Relaxed structures: HfMoAs2

One point defect at a time was put into HfMoAs2: Mo-on-As antisite (next to 2 Hf and 4 Mo); As vacancy (next to 4 Hf and 2 Mo); O interstitial. The perfect cell has 36 atoms. Its lattice was held, and the atoms relaxed.

A neutral Mo-on-As antisite (next to 2 Hf and 4 Mo) in HfMoAs2 (Imm2), 36-atom cell, relaxed in PBEsol:
{"group": "Imm2", "cell": {"a": 10.027, "b": 10.595, "c": 11.736}, "sites": [["As", "2b", 0, 0.5, 0.4931], ["As", "4c", 0.1626, 0, 0.9966], ["As", "4c", 0.1717, 0.5, 0.7534], ["As", "4d", 0, 0.1755, 0.4892], ["As", "4d", 0, 0.3393, 0.2548], ["As", "8e", 0.1613, 0.1617, 0.7479], ["As", "8e", 0.1623, 0.3291, 0.9945], ["Hf", "2b", 0, 0.5, 0.0807], ["Hf", "4c", 0.1634, 0, 0.5726], ["Hf", "4d", 0, 0.1606, 0.0992], ["Hf", "8e", 0.1682, 0.3342, 0.583], ["Mo", "2a", 0, 0, 0.3248], ["Mo", "2a", 0, 0, 0.8313], ["Mo", "4c", 0.1714, 0.5, 0.3336], ["Mo", "4d", 0, 0.3332, 0.83], ["Mo", "8e", 0.1741, 0.1802, 0.3306]]}

A neutral As vacancy (next to 4 Hf and 2 Mo) in HfMoAs2 (Imm2), 36-atom cell, relaxed in PBEsol:
{"group": "Imm2", "cell": {"a": 10.027, "b": 10.595, "c": 11.736}, "sites": [["As", "2b", 0, 0.5, 0.5898], ["As", "4c", 0.1647, 0, 0.0879], ["As", "4c", 0.1668, 0.5, 0.3287], ["As", "4d", 0, 0.1611, 0.5915], ["As", "4d", 0, 0.3309, 0.8275], ["As", "8e", 0.1669, 0.3331, 0.0859], ["As", "8e", 0.1672, 0.1681, 0.3297], ["Hf", "2a", 0, 0, 0.4168], ["Hf", "4c", 0.1654, 0.5, 0.9166], ["Hf", "4d", 0, 0.3333, 0.42], ["Hf", "8e", 0.1647, 0.1627, 0.915], ["Mo", "2b", 0, 0.5, 0.1674], ["Mo", "4c", 0.1685, 0, 0.6683], ["Mo", "4d", 0, 0.1678, 0.1685], ["Mo", "8e", 0.1681, 0.332, 0.6675]]}

A neutral O interstitial in HfMoAs2 (Imm2), 36-atom cell, relaxed in PBEsol:
37
Lattice="5.0133 5.2976 5.8681 5.0133 -5.2976 -5.8681 5.0133 5.2976 -5.8681" pbc="T T T"
As 10.047 0.026 -10.8
Hf 10.039 1.812 -8.823
As 8.386 0.025 -7.82
As 8.351 3.554 -7.755
As 11.698 3.513 -7.688
Mo 6.684 0.025 -6.027
Mo 6.684 -3.478 -5.869
Mo 10.027 0.025 -5.892
Mo 6.684 3.532 -5.87
Mo 10.022 3.572 -5.85
Mo 13.374 3.572 -5.85
As 4.926 -1.772 -4.979
As 4.928 1.821 -4.979
As 8.44 1.821 -4.979
As 11.698 1.785 -4.924
As 8.335 5.323 -4.932
As 11.698 5.322 -4.902
O 6.684 0.017 -4.07
Hf 5.025 3.536 -2.955
Hf 8.344 3.536 -2.955
Hf 8.343 7.11 -2.954
Hf 5.041 0.024 -2.859
Hf 8.328 0.024 -2.859
Hf 11.698 3.551 -2.93
Hf 11.698 7.094 -2.931
As 9.996 5.323 -1.952
As 3.338 1.794 -1.887
As 10.031 1.794 -1.887
As 6.684 5.323 -1.918
As 10.031 8.851 -1.887
As 6.684 1.834 -1.822
Mo 5.01 1.775 0.017
Mo 8.359 1.775 0.017
Mo 8.356 5.323 -0.024
As 3.43 3.526 0.889
As 6.684 3.563 0.943
Hf 6.684 5.323 2.939
